Computed properties of Ir3Pd5 (Cmmm)

This crystal was modelled from Ir3Rh5 (P4/mmm) by replacing Rh by Pd, then relaxing it anew from a structure of space group Cmmm.

The geometry is from r2SCAN (VASP, 450 eV cutoff) under symmetry constraints. Values from PBEsol (VASP), the machine-learned potential PET-MAD-S 1.6 and vdW-DF2 (VASP) follow a separate relaxation.

Computing times, on virtual CPUs of a shared Intel Xeon server
Method | k-points | One run
r2SCAN (VASP) | 7×7×9 | not given
r2SCAN (GPAW) | 7×7×9 | 8.6 min on 8 CPUs
PBEsol (VASP) | 7×7×9 | not given
vdW-DF2 (VASP) | 7×7×9 | not given
TPSS (VASP) | 7×7×9 | not given
PET-MAD-S 1.6 | n/a | under 1 s on 1 CPU
One run is the wall time to compute the 8-atom cell from scratch, at fixed geometry with those k-points, plus any analysis of its bands, orbitals and charges, which differs between methods.

vdW-DF2 is the second nonlocal van der Waals functional, made for molecules. The density of states is a broadened average over interpolated bands, and can be 20% or more from the value at the Fermi level itself.

data_Ir3Pd5
_symmetry_space_group_name_H-M 'Cmmm'
_symmetry_Int_Tables_number 65
_cell_length_a 7.786
_cell_length_b 7.79
_cell_length_c 3.863
_cell_angle_alpha 90
_cell_angle_beta 90
_cell_angle_gamma 90
loop_
_atom_site_label
_atom_site_fract_x
_atom_site_fract_y
_atom_site_fract_z
Pd1 0 0 0
Pd2 0.25 0.25 0
Pd3 0.2451 0 0.5
Ir1 0 0.5 0
Ir2 0 0.2627 0.5

At 0 K, PET-MAD-S 1.6 finds no imaginary vibration in a supercell of 64 atoms. In r2SCAN it is unstable against its elements.

Formation energy (eV/atom): r2SCAN gives 0.150, PBEsol gives 0.134, PET-MAD-S 1.6 gives 0.169, vdW-DF2 gives 0.128
Volume per atom (Å³): r2SCAN gives 14.64, PBEsol gives 14.30, PET-MAD-S 1.6 gives 14.56, vdW-DF2 gives 16.46
Bulk modulus (GPa): PET-MAD-S 1.6 gives 229
Density of states at E_F (states/eV per atom): r2SCAN gives 1.23, PBEsol gives 1.29, vdW-DF2 gives 1.59

It has no band gap in r2SCAN, and the states at the Fermi level are mainly Pd d and Ir d.